Relaxed structures: CsRbSnI6

In CsRbSnI6, every Sn atom was replaced by Ge, Te or Hf. Each began in the structure of CsRbSnI6, and the atoms and the lattice relaxed within its symmetry.

CsRbGeI6 (F-43m), held on the lattice of CsRbSnI6, relaxed in PBEsol (GPAW):
{"group": "F-43m", "cell": {"a": 11.511}, "sites": [["Cs", "4c", 0.25, 0.25, 0.25], ["Ge", "4a", 0, 0, 0], ["I", "24f", 0, 0, 0.24], ["Rb", "4d", 0.25, 0.25, 0.75]]}
